Relaxed structures from a DFT study of B on O's site in Si2ON2 (Cmc21)

They can include metastable forms and reference structures, such as a clean host or a free molecule. Learned potentials proposed many of the starting structures, and made any amorphous part.

A periodic cell (BN32O15Si32, charge -3), relaxed in r2SCAN:
80
Lattice="8.8846 -5.5009 0 -8.8846 -5.5009 0 0 -5.5009 -9.712" pbc="T T T"
Si -1.594 -10.211 -9.7
Si 1.591 -10.209 -9.699
Si -1.454 -15.533 -9.633
Si 1.454 -15.532 -9.633
O -4.475 -12.477 -9.56
O 4.476 -12.472 -9.565
O -0.002 -9.902 -9.461
B -0.001 -14.674 -8.96
N -6.965 -11.695 -8.975
N -1.972 -11.724 -8.958
N 1.973 -11.722 -8.958
N 6.967 -11.699 -8.976
N -5.991 -9.031 -9.019
N 5.99 -9.035 -9.02
N -2.519 -8.949 -8.965
N 2.515 -8.946 -8.965
Si -1.562 -11.879 -7.301
Si 1.562 -11.877 -7.301
Si -5.945 -9.104 -7.323
Si -2.84 -9.073 -7.276
Si 2.838 -9.071 -7.277
Si 5.945 -9.107 -7.324
Si -1.545 -6.279 -7.331
Si 1.545 -6.276 -7.331
O 0 -12.064 -6.93
O -4.384 -9.357 -6.886
O 4.382 -9.357 -6.889
O 0 -6.614 -6.941
N -2.494 -13.106 -6.546
N 2.494 -13.102 -6.545
N -6.806 -10.358 -6.503
N 6.804 -10.361 -6.503
N -1.945 -10.349 -6.547
N 1.943 -10.347 -6.547
N -2.433 -7.573 -6.537
N 2.434 -7.57 -6.538
Si -1.577 -10.202 -4.874
Si 1.577 -10.2 -4.874
Si -6.021 -7.447 -4.876
Si -2.852 -7.441 -4.881
Si 2.852 -7.44 -4.881
Si 6.021 -7.45 -4.877
Si -1.594 -4.701 -4.885
Si 1.593 -4.699 -4.884
O -0.001 -4.405 -4.7
O 0 -9.886 -4.626
O -4.438 -7.14 -4.644
O 4.438 -7.141 -4.644
N -1.968 -11.699 -4.111
N 1.969 -11.696 -4.109
N -6.429 -8.937 -4.098
N -2.481 -8.947 -4.117
N 2.48 -8.945 -4.116
N 6.428 -8.94 -4.099
N -1.963 -6.193 -4.091
N 1.964 -6.191 -4.091
Si -2.862 -9.112 -2.43
Si 2.86 -9.11 -2.428
Si -1.586 -6.358 -2.421
Si 1.584 -6.356 -2.421
Si -7.307 -6.309 -2.415
Si 7.306 -6.31 -2.416
Si -2.848 -3.584 -2.432
Si 2.847 -3.582 -2.432
O 0 -12.172 -2.261
O -4.46 -9.4 -2.253
O 4.459 -9.399 -2.253
O -0.001 -6.639 -2.226
N -1.976 -10.339 -1.676
N 1.974 -10.337 -1.677
N -6.423 -7.594 -1.677
N -2.525 -7.585 -1.69
N 2.523 -7.582 -1.689
N 6.424 -7.596 -1.677
N -1.95 -4.842 -1.668
N 1.947 -4.839 -1.667
Si -2.925 -7.481 -0.005
Si 2.926 -7.478 -0.005
Si -2.849 -1.894 -0.005
Si 2.848 -1.892 -0.004

A periodic cell (BN32O15Si32, charge -1), relaxed in r2SCAN:
80
Lattice="8.8846 -5.5009 0 -8.8846 -5.5009 0 0 -5.5009 -9.712" pbc="T T T"
O -4.451 -12.531 -9.561
Si -7.254 -10.219 -9.616
O 4.409 -12.557 -9.54
O 0.001 -9.842 -9.479
N -2.665 -14.412 -8.974
N -1.936 -11.687 -8.985
N 1.9 -11.724 -8.96
N 6.847 -11.726 -9.031
N -2.531 -8.95 -8.998
N 2.54 -8.992 -8.962
N -6.87 -11.774 -8.942
N -6.269 -8.953 -8.943
B -0.08 -15.648 -8.786
Si -1.345 -6.11 -7.44
Si 1.544 -11.851 -7.28
Si -1.597 -11.804 -7.301
Si -5.95 -9.074 -7.258
Si 2.851 -9.09 -7.268
Si 5.962 -9.051 -7.276
Si -2.803 -8.974 -7.293
Si 1.565 -6.318 -7.288
O -0.032 -12.184 -7.044
O 4.41 -9.419 -6.972
O -4.373 -9.313 -6.979
O 0.056 -6.794 -6.869
N -2.558 -13.018 -6.55
N -1.905 -10.274 -6.565
N -2.409 -7.461 -6.605
N 2.476 -13.076 -6.52
N -6.83 -10.347 -6.505
N 1.91 -10.336 -6.53
N 6.894 -10.265 -6.519
N 2.515 -7.58 -6.526
Si -2.832 -7.367 -4.957
Si -1.575 -10.144 -4.883
Si -6.001 -7.419 -4.856
Si 2.862 -7.439 -4.859
Si 6.002 -7.399 -4.866
Si 1.595 -4.684 -4.869
Si -1.571 -4.65 -4.885
Si 1.565 -10.187 -4.849
O -4.425 -7.085 -4.668
O 0.017 -4.35 -4.664
O -0.001 -9.863 -4.587
O 4.43 -7.111 -4.577
N -2.492 -8.886 -4.155
N 1.956 -11.687 -4.083
N -1.968 -11.65 -4.126
N -6.392 -8.931 -4.106
N 2.485 -8.947 -4.093
N 6.411 -8.903 -4.118
N 1.946 -6.192 -4.097
N -1.947 -6.146 -4.117
Si -2.886 -9.042 -2.487
Si -1.581 -6.314 -2.458
Si -2.87 -3.57 -2.461
Si 2.857 -9.108 -2.418
Si -7.328 -6.328 -2.407
Si 1.565 -6.349 -2.435
Si 7.278 -6.298 -2.444
Si 2.846 -3.588 -2.441
O -0.029 -12.122 -2.21
O -4.458 -9.363 -2.224
O 4.443 -9.407 -2.212
O -0.012 -6.649 -2.195
N -2.012 -10.295 -1.715
N -6.44 -7.607 -1.669
N -2.498 -7.553 -1.702
N 2.458 -7.602 -1.671
N 6.364 -7.565 -1.714
N -1.94 -4.806 -1.696
N 1.952 -4.846 -1.674
N 1.966 -10.346 -1.628
Si -2.891 -7.402 -0.035
Si 2.853 -7.443 -0.006
Si -1.578 -4.669 -0.022
Si 1.572 -4.7 -0.001
Si 7.173 -4.663 -0.002
Si -2.922 -1.954 -0.045
Si 2.89 -1.981 -0.015

A periodic cell (BN32O15Si32, charge +1), relaxed in r2SCAN:
80
Lattice="8.8846 -5.5009 0 -8.8846 -5.5009 0 0 -5.5009 -9.712" pbc="T T T"
Si -1.566 -10.212 -9.692
Si 1.564 -10.21 -9.692
Si -2.825 -7.476 -9.709
Si 2.82 -7.469 -9.711
O -4.487 -12.628 -9.625
O 4.482 -12.637 -9.611
O -0.001 -9.903 -9.397
N -2.541 -14.415 -8.92
N 2.526 -14.414 -8.923
N -6.851 -11.686 -8.905
N -1.991 -11.701 -8.943
N 1.987 -11.7 -8.944
N 6.846 -11.689 -8.906
N -2.493 -8.968 -8.94
N 2.493 -8.964 -8.943
Si -1.576 -11.834 -7.281
Si 1.57 -11.832 -7.282
Si -2.875 -9.094 -7.266
Si 2.869 -9.091 -7.267
Si -1.589 -6.34 -7.265
Si 1.583 -6.337 -7.265
Si -6.015 -9.078 -7.249
Si 6.007 -9.081 -7.245
O -0.003 -12.16 -7.07
O -0.003 -6.664 -7.086
O -4.446 -9.414 -7.008
O 4.438 -9.415 -6.999
N -2.481 -13.072 -6.513
N 2.476 -13.069 -6.515
N -6.951 -10.324 -6.521
N -1.937 -10.326 -6.511
N 1.929 -10.323 -6.514
N 6.944 -10.328 -6.52
N -2.52 -7.578 -6.513
N 2.515 -7.575 -6.513
Si 1.558 -10.127 -4.85
Si -2.944 -7.422 -4.857
Si 2.938 -7.42 -4.857
Si -1.571 -4.714 -4.855
Si 1.565 -4.711 -4.856
Si -1.565 -10.129 -4.848
Si -6.087 -7.421 -4.844
Si 6.082 -7.425 -4.843
O -0.004 -9.728 -4.587
O -4.517 -7.081 -4.589
O 4.512 -7.083 -4.588
O -0.003 -4.472 -4.582
N -1.83 -11.684 -4.087
N 1.822 -11.681 -4.087
N -2.592 -8.952 -4.107
N -6.501 -8.912 -4.103
N 2.584 -8.949 -4.109
N 6.493 -8.917 -4.101
N -2.007 -6.2 -4.097
N 2.006 -6.195 -4.098
Si -3.063 -9.026 -2.458
Si 3.057 -9.026 -2.46
Si -1.565 -6.376 -2.444
Si 1.569 -6.372 -2.445
Si -7.195 -6.204 -2.401
Si 7.18 -6.205 -2.4
Si -2.674 -3.558 -2.429
Si 2.665 -3.55 -2.432
O 0.002 -6.739 -2.26
O -4.638 -9.098 -2.196
O 4.63 -9.124 -2.193
O -0.009 -11.291 -1.833
N 2.459 -10.403 -1.667
N -2.467 -7.612 -1.668
N 2.477 -7.604 -1.671
N -1.885 -4.864 -1.664
N 1.885 -4.86 -1.664
N 6.403 -4.909 -1.663
N -6.717 -7.612 -1.612
N 6.702 -7.616 -1.613
B -0.009 -10.422 -0.657
Si -7.049 -4.707 -0.06
Si 7.034 -4.708 -0.058
Si -2.899 -7.425 -0.016
Si 2.895 -7.425 -0.015

A periodic cell (BN32O15Si32, charge -2, atomic moments summing to 0.4 μB), relaxed in r2SCAN:
80
Lattice="8.8846 -5.5009 0 -8.8846 -5.5009 0 0 -5.5009 -9.712" pbc="T T T"
Si 1.579 -10.205 -9.706
Si 7.243 -10.151 -9.694
O -4.441 -12.501 -9.592
O 4.392 -12.545 -9.554
Si -7.34 -10.213 -9.576
O 0.001 -9.847 -9.494
N -1.93 -11.698 -8.986
N 1.892 -11.734 -8.956
N 6.819 -11.713 -9.042
N -6.21 -8.988 -8.963
N 2.547 -8.99 -8.958
N -2.535 -8.946 -9.002
N 6.137 -8.943 -8.999
N -6.841 -11.767 -8.93
B -0.084 -15.503 -8.696
Si -1.265 -6.018 -7.516
Si 1.54 -11.862 -7.277
Si -1.597 -11.808 -7.302
Si -5.937 -9.084 -7.275
Si 2.847 -9.088 -7.261
Si 5.95 -9.061 -7.296
Si -2.793 -8.957 -7.292
Si 1.572 -6.307 -7.297
O -0.034 -12.154 -7.009
O -4.361 -9.3 -6.965
O 4.399 -9.406 -6.94
O 0.066 -6.78 -6.869
N -2.56 -13.024 -6.559
N -1.913 -10.278 -6.569
N -2.386 -7.459 -6.611
N 2.471 -13.088 -6.523
N -6.789 -10.359 -6.491
N 1.917 -10.345 -6.528
N 6.867 -10.271 -6.517
N 2.501 -7.587 -6.517
Si -2.817 -7.369 -4.975
Si -1.581 -10.152 -4.889
Si -5.994 -7.426 -4.859
Si 2.852 -7.447 -4.855
Si 5.998 -7.41 -4.874
Si -1.577 -4.656 -4.897
Si 1.603 -4.687 -4.871
Si 1.566 -10.199 -4.849
O -4.417 -7.097 -4.678
O 0.019 -4.357 -4.685
O -0.004 -9.891 -4.596
O 4.424 -7.129 -4.584
N -2.478 -8.885 -4.156
N -1.985 -11.654 -4.128
N 1.97 -11.693 -4.077
N 2.465 -8.951 -4.085
N -6.393 -8.932 -4.098
N 6.411 -8.908 -4.116
N 1.95 -6.192 -4.088
N -1.948 -6.146 -4.114
Si -2.857 -9.049 -2.484
Si -1.587 -6.309 -2.457
Si -2.891 -3.57 -2.461
Si 2.824 -9.122 -2.402
Si -7.338 -6.338 -2.4
Si 1.569 -6.346 -2.427
Si 7.275 -6.306 -2.442
Si 2.863 -3.588 -2.435
O -0.036 -12.187 -2.245
O -4.438 -9.368 -2.234
O 4.42 -9.42 -2.223
O -0.012 -6.612 -2.193
N -1.963 -10.291 -1.722
N -6.429 -7.608 -1.665
N -2.484 -7.557 -1.702
N 2.441 -7.609 -1.665
N 6.337 -7.564 -1.718
N -1.96 -4.804 -1.693
N 1.973 -4.848 -1.664
N 1.911 -10.348 -1.621
Si 2.846 -7.469 0.001
Si -2.89 -7.422 -0.034
Si -1.587 -4.67 -0.019
Si 2.9 -1.964 -0.007
Si -2.933 -1.935 -0.039

A periodic cell (BN32O15Si32, atomic moments summing to 0.5 μB), relaxed in r2SCAN:
80
Lattice="8.8846 -5.5009 0 -8.8846 -5.5009 0 0 -5.5009 -9.712" pbc="T T T"
Si -7.103 -10.152 -9.699
Si 7.1 -10.15 -9.697
O -4.496 -12.491 -9.552
O 4.487 -12.487 -9.553
O -0.003 -9.879 -9.44
B -0.001 -15.288 -9.184
N -6.918 -11.705 -8.955
N -1.962 -11.709 -8.965
N 1.952 -11.714 -8.967
N 6.908 -11.701 -8.953
N -2.516 -8.954 -8.962
N 2.509 -8.958 -8.963
N -6.127 -8.934 -8.966
N 6.128 -8.929 -8.965
Si 1.566 -11.853 -7.295
Si -1.574 -11.849 -7.293
Si -5.932 -9.071 -7.264
Si -2.829 -9.079 -7.273
Si 2.823 -9.083 -7.273
Si 5.927 -9.068 -7.264
Si -1.581 -6.303 -7.292
Si 1.573 -6.305 -7.293
O -0.005 -12.218 -7.077
O -0.004 -6.6 -7.038
O -4.382 -9.407 -6.929
O 4.377 -9.405 -6.931
N -2.524 -13.064 -6.534
N 2.516 -13.067 -6.535
N -6.889 -10.312 -6.542
N -1.893 -10.325 -6.541
N 1.887 -10.329 -6.543
N 6.884 -10.309 -6.541
N -2.47 -7.566 -6.531
N 2.461 -7.57 -6.533
Si -1.568 -10.173 -4.857
Si 1.562 -10.176 -4.859
Si -6.019 -7.421 -4.858
Si -2.871 -7.42 -4.868
Si 2.863 -7.424 -4.869
Si 6.012 -7.418 -4.856
Si -1.581 -4.674 -4.879
Si 1.576 -4.676 -4.881
O -0.002 -4.364 -4.672
O -0.002 -9.839 -4.577
O -4.445 -7.1 -4.614
O 4.436 -7.102 -4.615
N -1.949 -11.679 -4.105
N 1.94 -11.683 -4.106
N -6.417 -8.928 -4.114
N -2.509 -8.934 -4.117
N 2.504 -8.938 -4.118
N 6.414 -8.924 -4.112
N -1.949 -6.18 -4.109
N 1.942 -6.183 -4.11
Si -2.924 -9.073 -2.455
Si 2.918 -9.076 -2.456
Si 1.566 -6.351 -2.44
Si -7.305 -6.307 -2.427
Si -1.573 -6.348 -2.438
Si 7.297 -6.303 -2.426
Si -2.819 -3.581 -2.442
Si 2.813 -3.584 -2.443
O -0.004 -12.034 -2.18
O -4.496 -9.367 -2.211
O 4.491 -9.37 -2.214
O -0.004 -6.7 -2.198
N -2.08 -10.338 -1.675
N 2.075 -10.342 -1.677
N -6.462 -7.599 -1.675
N -2.515 -7.577 -1.682
N 2.506 -7.581 -1.683
N 6.453 -7.595 -1.674
N -1.923 -4.836 -1.678
N 1.918 -4.84 -1.679
Si -2.943 -7.401 -0.021
Si 2.937 -7.404 -0.023
Si -1.576 -4.695 -0.001
Si 1.569 -4.699 -0.002
Si -2.853 -1.943 -0.02
Si 2.845 -1.947 -0.021

A periodic cell (BN32O15Si32, charge +2, atomic moments summing to 0.7 μB), relaxed in r2SCAN:
80
Lattice="8.8846 -5.5009 0 -8.8846 -5.5009 0 0 -5.5009 -9.712" pbc="T T T"
Si -1.559 -10.196 -9.696
Si 1.551 -10.195 -9.696
Si -2.856 -7.489 -9.708
Si 2.849 -7.487 -9.708
O -4.469 -12.623 -9.559
O 4.464 -12.62 -9.562
O -0.004 -9.853 -9.399
N -2.488 -14.402 -8.923
N 2.482 -14.399 -8.923
N -6.876 -11.701 -8.918
N -1.963 -11.69 -8.945
N 1.957 -11.689 -8.945
N 6.872 -11.704 -8.918
N -2.507 -8.969 -8.944
N 2.499 -8.967 -8.945
Si -1.572 -11.825 -7.275
Si 1.565 -11.823 -7.276
Si -2.888 -9.094 -7.27
Si 2.881 -9.093 -7.27
Si -1.583 -6.344 -7.251
Si 1.577 -6.343 -7.251
Si -6.029 -9.071 -7.241
Si 6.022 -9.072 -7.242
O -0.003 -6.685 -7.087
O -0.003 -12.155 -7.041
O -4.461 -9.421 -7.03
O 4.454 -9.421 -7.031
N -2.491 -13.062 -6.515
N 2.486 -13.06 -6.516
N -6.969 -10.319 -6.527
N -1.941 -10.316 -6.513
N 1.934 -10.314 -6.513
N 6.962 -10.321 -6.527
N -2.535 -7.571 -6.523
N 2.53 -7.569 -6.523
Si -1.566 -10.124 -4.854
Si 1.56 -10.122 -4.854
Si -2.93 -7.406 -4.859
Si 2.924 -7.404 -4.859
Si -1.565 -4.695 -4.854
Si 1.558 -4.693 -4.854
Si -6.063 -7.419 -4.849
Si 6.057 -7.42 -4.849
O -0.003 -9.754 -4.571
O -4.499 -7.071 -4.571
O 4.494 -7.069 -4.572
O -0.004 -4.409 -4.569
N -1.855 -11.678 -4.092
N 1.851 -11.676 -4.092
N -6.463 -8.915 -4.106
N -2.574 -8.935 -4.11
N 2.569 -8.933 -4.11
N 6.453 -8.918 -4.106
N -1.981 -6.19 -4.103
N 1.975 -6.188 -4.103
Si -3.041 -9.001 -2.468
Si 3.033 -8.999 -2.468
Si -1.56 -6.362 -2.445
Si 1.553 -6.359 -2.445
Si -7.164 -6.236 -2.421
Si 7.157 -6.237 -2.421
Si -2.716 -3.579 -2.436
Si 2.707 -3.576 -2.436
O -4.599 -9.225 -2.171
O 4.591 -9.226 -2.166
O -0.003 -6.759 -2.235
O -0.003 -11.414 -1.843
N -2.355 -10.359 -1.665
N 2.345 -10.356 -1.666
N -2.502 -7.578 -1.674
N 2.496 -7.575 -1.675
N -1.872 -4.848 -1.67
N 1.864 -4.846 -1.67
N -6.621 -7.608 -1.626
N 6.614 -7.61 -1.626
B -0.003 -10.59 -0.733
Si -2.88 -7.401 -0.01
Si 2.875 -7.399 -0.011
Si -7.013 -4.72 -0.03
Si 7.007 -4.722 -0.03

A periodic cell (BN32O15Si32, atomic moments summing to 0.4 μB), relaxed in r2SCAN:
80
Lattice="8.8846 -5.5009 0 -8.8846 -5.5009 0 0 -5.5009 -9.712" pbc="T T T"
Si -1.571 -10.189 -9.709
Si 1.578 -10.18 -9.708
O -4.486 -12.494 -9.54
O 4.502 -12.489 -9.547
O 0.003 -9.873 -9.441
N -6.921 -11.659 -8.955
N -1.958 -11.701 -8.961
N 1.975 -11.69 -8.958
N 6.939 -11.669 -8.957
N -2.5 -8.937 -8.956
N 2.504 -8.927 -8.954
N -6.123 -8.926 -8.946
N 6.134 -8.938 -8.948
Si -1.563 -11.847 -7.293
Si 1.577 -11.838 -7.291
Si -5.916 -9.059 -7.255
Si -2.818 -9.075 -7.27
Si 2.827 -9.066 -7.268
Si 5.927 -9.067 -7.257
Si -1.571 -6.296 -7.295
Si 1.582 -6.288 -7.294
O 0.008 -12.222 -7.077
O 0.006 -6.581 -7.041
O -4.369 -9.406 -6.911
O 4.377 -9.404 -6.913
N -2.52 -13.059 -6.534
N 2.536 -13.05 -6.533
N -6.906 -10.285 -6.544
N -1.876 -10.32 -6.541
N 1.884 -10.31 -6.54
N 6.912 -10.294 -6.545
N -2.463 -7.555 -6.534
N 2.476 -7.545 -6.533
Si -1.558 -10.169 -4.857
Si 1.567 -10.161 -4.856
Si -6.007 -7.407 -4.856
Si -2.861 -7.413 -4.869
Si 2.874 -7.405 -4.867
Si 6.019 -7.415 -4.857
Si -1.572 -4.668 -4.874
Si 1.58 -4.66 -4.873
O 0.003 -4.352 -4.655
O 0.004 -9.831 -4.565
O -4.433 -7.092 -4.609
O 4.447 -7.09 -4.611
N -1.935 -11.68 -4.113
N 1.952 -11.669 -4.11
N -6.411 -8.911 -4.108
N -2.503 -8.929 -4.122
N 2.508 -8.919 -4.12
N 6.415 -8.922 -4.111
N -1.942 -6.174 -4.107
N 1.957 -6.164 -4.105
Si -2.918 -9.066 -2.461
Si 2.924 -9.056 -2.459
Si -7.293 -6.302 -2.433
Si -1.567 -6.345 -2.434
Si 1.577 -6.336 -2.433
Si 7.307 -6.31 -2.435
Si -2.816 -3.578 -2.438
Si 2.823 -3.57 -2.437
O 0.007 -12.026 -2.186
O -4.488 -9.364 -2.215
O 4.493 -9.359 -2.212
O 0.005 -6.679 -2.212
N -2.083 -10.348 -1.692
N 2.087 -10.336 -1.69
N -6.447 -7.582 -1.67
N -2.509 -7.577 -1.679
N 2.52 -7.566 -1.677
N 6.466 -7.593 -1.672
N -1.925 -4.834 -1.673
N 1.928 -4.824 -1.672
B 0.004 -9.402 -0.009
Si -2.931 -7.404 -0.013
Si 2.945 -7.393 -0.012
Si -7.113 -4.611 -0.003
Si 7.124 -4.622 -0.008
Si -2.831 -1.92 -0.014
Si 2.845 -1.912 -0.011

A periodic cell (BN32O15Si32, charge -1), relaxed in r2SCAN:
80
Lattice="8.8846 -5.5009 0 -8.8846 -5.5009 0 0 -5.5009 -9.712" pbc="T T T"
Si -7.218 -10.161 -9.659
Si 7.22 -10.165 -9.66
O -4.456 -12.524 -9.536
O 4.456 -12.518 -9.541
O -0.002 -9.864 -9.461
N -6.896 -11.733 -8.975
N -1.94 -11.702 -8.962
N 1.938 -11.702 -8.963
N 6.895 -11.735 -8.975
N -2.523 -8.96 -8.969
N 2.518 -8.958 -8.969
N -6.199 -8.929 -8.959
N 6.206 -8.929 -8.958
B 0.002 -15.507 -8.807
Si -1.572 -11.83 -7.286
Si 1.572 -11.829 -7.287
Si -5.947 -9.061 -7.264
Si 5.948 -9.063 -7.264
Si -2.821 -9.036 -7.273
Si 2.821 -9.036 -7.274
Si -1.496 -6.234 -7.331
Si 1.494 -6.232 -7.331
O 0 -12.182 -7.056
O -4.382 -9.358 -6.957
O 4.382 -9.359 -6.962
O 0 -6.746 -6.893
N -2.454 -7.526 -6.55
N 2.455 -7.524 -6.552
N -2.512 -13.052 -6.527
N 2.511 -13.05 -6.527
N -6.835 -10.315 -6.498
N -1.904 -10.306 -6.539
N 1.902 -10.305 -6.539
N 6.834 -10.317 -6.498
Si -1.57 -10.163 -4.857
Si 1.57 -10.162 -4.857
Si -6.007 -7.407 -4.853
Si -2.85 -7.402 -4.891
Si 2.85 -7.401 -4.893
Si 6.007 -7.409 -4.853
Si -1.586 -4.667 -4.87
Si 1.586 -4.666 -4.87
O 0 -4.352 -4.678
O 0 -9.854 -4.578
O -4.43 -7.096 -4.62
O 4.43 -7.097 -4.62
N -1.961 -11.666 -4.098
N 1.962 -11.664 -4.098
N -6.411 -8.911 -4.101
N -2.494 -8.916 -4.115
N 2.493 -8.914 -4.116
N 6.411 -8.913 -4.101
N -1.944 -6.169 -4.095
N 1.944 -6.169 -4.095
Si -2.885 -9.072 -2.443
Si 2.883 -9.071 -2.444
Si -7.302 -6.3 -2.417
Si -1.574 -6.334 -2.433
Si 1.572 -6.333 -2.433
Si 7.302 -6.302 -2.417
Si -2.846 -3.572 -2.44
Si 2.844 -3.572 -2.439
O 0 -12.099 -2.207
O -4.465 -9.376 -2.213
O 4.463 -9.375 -2.214
O -0.001 -6.658 -2.182
N -2.011 -10.319 -1.666
N 2.01 -10.317 -1.665
N -6.417 -7.58 -1.68
N -2.495 -7.571 -1.677
N 2.493 -7.57 -1.677
N 6.418 -7.582 -1.68
N -1.94 -4.824 -1.676
N 1.937 -4.823 -1.675
Si -2.9 -7.416 -0.011
Si 2.901 -7.414 -0.012
Si -1.578 -4.686 -0.001
Si 1.575 -4.685 -0.001
Si 2.879 -1.95 -0.018
Si -2.88 -1.95 -0.019

A periodic cell (BN32O15Si32, charge -1), relaxed in r2SCAN:
80
Lattice="8.8846 -5.5009 0 -8.8846 -5.5009 0 0 -5.5009 -9.712" pbc="T T T"
Si 7.209 -10.15 -9.679
Si -7.228 -10.135 -9.685
O 4.463 -12.493 -9.563
O -4.491 -12.509 -9.542
O -0.021 -9.876 -9.465
N -6.941 -11.716 -8.989
N -1.965 -11.712 -8.977
N 1.936 -11.704 -8.979
N 6.905 -11.725 -8.983
N -2.538 -8.961 -8.982
N 2.491 -8.951 -8.984
N -6.166 -8.932 -8.985
N 6.152 -8.941 -8.981
B -0.011 -15.414 -8.868
Si -1.586 -11.843 -7.304
Si 1.559 -11.835 -7.305
Si -5.956 -9.065 -7.285
Si -2.838 -9.054 -7.287
Si 5.926 -9.072 -7.283
Si 2.801 -9.041 -7.291
Si -1.542 -6.26 -7.328
Si 1.501 -6.241 -7.335
O -0.013 -12.184 -7.076
O -4.394 -9.365 -6.958
O 4.358 -9.36 -6.971
O -0.018 -6.69 -6.929
N -1.919 -10.319 -6.554
N 1.885 -10.31 -6.557
N -2.468 -7.548 -6.555
N 2.437 -7.532 -6.562
N -2.521 -13.065 -6.543
N 2.498 -13.056 -6.546
N -6.838 -10.322 -6.514
N 6.801 -10.333 -6.513
Si -1.585 -10.172 -4.871
Si 1.555 -10.164 -4.874
Si -6.027 -7.412 -4.87
Si -2.87 -7.414 -4.896
Si 2.839 -7.403 -4.902
Si 5.997 -7.417 -4.869
Si -1.606 -4.678 -4.887
Si 1.569 -4.67 -4.888
O -0.019 -4.364 -4.706
O -0.015 -9.852 -4.597
O -4.449 -7.105 -4.635
O 4.42 -7.098 -4.641
N -1.971 -11.675 -4.114
N 1.945 -11.666 -4.117
N -6.437 -8.912 -4.116
N -2.512 -8.928 -4.126
N 2.481 -8.917 -4.133
N 6.4 -8.92 -4.115
N -1.961 -6.18 -4.107
N 1.93 -6.171 -4.11
Si -2.911 -9.082 -2.455
Si 2.879 -9.07 -2.462
Si -2.85 -3.576 -2.452
Si 2.819 -3.573 -2.453
Si -7.313 -6.295 -2.435
Si -1.591 -6.345 -2.442
Si 1.556 -6.337 -2.446
Si 7.29 -6.304 -2.433
O -0.011 -12.089 -2.224
O -4.492 -9.382 -2.231
O 4.458 -9.37 -2.23
O -0.017 -6.672 -2.198
N -2.045 -10.332 -1.679
N 2.014 -10.319 -1.687
N -6.439 -7.581 -1.694
N -2.523 -7.578 -1.69
N 2.49 -7.567 -1.693
N 6.421 -7.59 -1.689
N -1.953 -4.833 -1.687
N 1.91 -4.823 -1.69
Si -2.938 -7.421 -0.025
Si 2.91 -7.41 -0.03
Si -1.597 -4.696 -0.012
Si 1.556 -4.689 -0.014
Si -2.876 -1.942 -0.029
Si 2.843 -1.937 -0.031

A periodic cell (BN32O15Si32, charge -1, atomic moments summing to 0.8 μB), relaxed in r2SCAN:
80
Lattice="8.8846 -5.5009 0 -8.8846 -5.5009 0 0 -5.5009 -9.712" pbc="T T T"
Si -7.233 -10.092 -9.691
Si 7.203 -10.093 -9.69
O -4.506 -12.475 -9.555
O 4.475 -12.473 -9.558
O -0.016 -9.893 -9.454
B -0.015 -14.882 -9.303
N -6.96 -11.681 -8.976
N -1.982 -11.718 -8.968
N 1.951 -11.718 -8.967
N 6.929 -11.683 -8.975
N -6.061 -8.975 -8.985
N 6.031 -8.976 -8.984
N -2.525 -8.946 -8.965
N 2.492 -8.945 -8.966
Si -1.585 -11.86 -7.301
Si 1.553 -11.859 -7.301
Si -5.931 -9.078 -7.288
Si -2.838 -9.076 -7.276
Si 2.806 -9.075 -7.278
Si 5.9 -9.079 -7.288
Si -1.584 -6.288 -7.318
Si 1.552 -6.287 -7.319
O -0.016 -12.189 -7.042
O -0.016 -6.58 -7.012
O -4.384 -9.393 -6.898
O 4.352 -9.394 -6.9
N 1.875 -10.33 -6.551
N -2.538 -13.075 -6.547
N 2.507 -13.073 -6.547
N -6.881 -10.312 -6.544
N -1.908 -10.331 -6.55
N 6.85 -10.313 -6.543
N -2.465 -7.562 -6.544
N 2.435 -7.561 -6.544
Si -1.584 -10.184 -4.866
Si 1.552 -10.183 -4.866
Si -6.031 -7.427 -4.87
Si -2.875 -7.427 -4.88
Si 2.844 -7.426 -4.881
Si 6 -7.428 -4.87
Si -1.6 -4.68 -4.888
Si 1.568 -4.68 -4.889
O -0.016 -4.377 -4.686
O -0.016 -9.858 -4.59
O -4.452 -7.114 -4.633
O 4.422 -7.114 -4.633
N -1.971 -11.687 -4.114
N 1.941 -11.686 -4.114
N -6.436 -8.927 -4.114
N -2.51 -8.937 -4.122
N 2.478 -8.935 -4.124
N 6.404 -8.928 -4.113
N -1.97 -6.182 -4.109
N 1.939 -6.181 -4.109
Si -2.917 -9.089 -2.453
Si 2.885 -9.087 -2.454
Si -1.594 -6.354 -2.437
Si 1.561 -6.353 -2.437
Si -7.315 -6.306 -2.43
Si 7.284 -6.307 -2.43
Si -2.841 -3.583 -2.442
Si 2.809 -3.583 -2.443
O -0.015 -12.083 -2.221
O -4.5 -9.382 -2.239
O 4.467 -9.379 -2.238
O -0.016 -6.675 -2.221
N -2.073 -10.348 -1.676
N 2.041 -10.346 -1.678
N -6.462 -7.597 -1.678
N -2.534 -7.584 -1.686
N 2.501 -7.582 -1.685
N 6.432 -7.599 -1.678
N -1.947 -4.841 -1.678
N 1.913 -4.84 -1.679
Si -2.958 -7.433 -0.016
Si 2.927 -7.431 -0.016
Si -1.598 -4.702 0
Si 1.565 -4.701 0
Si -2.858 -1.915 -0.017
Si 2.826 -1.914 -0.017
